Tetragonal LaPd2Au from first principles

The starting structure is a calculated one from the Alexandria database (agm001218879).

Method
Our DFT code relaxed the cell in r2SCAN, with our DFT code's soft PAW datasets, plane waves to 500 eV, Gaussian smearing of 0.1 eV. That geometry also served for RPA@r2SCAN (VASP). A copy was also relaxed with the hybrid HSE06 (our DFT code) and PBEsol (our DFT code).

Computing times, on virtual CPUs of a shared AMD EPYC server
Method | k-points | One run
r2SCAN (our DFT code) | 10×10×10 | 40 s on 1 CPU
r2SCAN (VASP) | 10×10×10 | not given
PBEsol (our DFT code) | 10×10×10 | 32 s on 1 CPU
r2SCAN+D3(BJ)-ATM+SOC (our DFT code) | 10×10×10 | 79 s on 1 CPU
HSE06 (our DFT code) | 8×8×8 | 30 s on 4 CPUs
RPA@r2SCAN (VASP) | n/a | not given
One run is the wall time to compute the 4-atom cell from scratch, at fixed geometry with those k-points, plus any analysis of its bands, orbitals and charges, which differs between methods. The RPA's time for a cell covers about twenty starts of its program, on the primitive cell and several k-meshes, which count as one run.

The RPA's numerical error is about 5 meV per atom in a crystal with a clear gap and 15 in one without, or at times three times that, so it doesn't resolve smaller differences. The Fermi velocity is from interpolated bands, which at times puts it 10 to 20% too low. HSE06 tends to make a metal's bands too wide and its moments too large, so a GGA is often nearer to measurement. The density of states is a broadened average over interpolated bands, and can be 20% or more from the value at the Fermi level itself.

Structure
The crystal is tetragonal, P4/mmm (No. 123), with a = 4.354 Å, c = 4.120 Å. Its sites are Pd 2e (0, 1/2, 1/2); La 1a (0, 0, 0); Au 1c (1/2, 1/2, 0).

Properties
Formation energy (eV/atom): r2SCAN gives −0.746, HSE06 gives −0.854, PBEsol gives −0.708, RPA@r2SCAN gives −0.694
Volume per atom (Å³): r2SCAN gives 19.52, HSE06 gives 19.54, PBEsol gives 18.78
Bulk modulus (GPa): HSE06 gives 107, PBEsol gives 126
Density of states at E_F (states/eV per atom): r2SCAN gives 0.23, HSE06 gives 0.19, PBEsol gives 0.24
Shear modulus (GPa): HSE06 gives 23, PBEsol gives 34
Debye temperature from elasticity (K): HSE06 gives 178, PBEsol gives 211
Highest phonon at Γ (cm⁻¹): r2SCAN gives 147, HSE06 gives 146, PBEsol gives 156
Mean Fermi velocity (10⁵ m/s): r2SCAN gives 6.1, HSE06 gives 7.1, PBEsol gives 5.6

It has no band gap in r2SCAN. It has none in HSE06 either.

Stability
At 0 K, r2SCAN finds no imaginary vibration at the zone centre.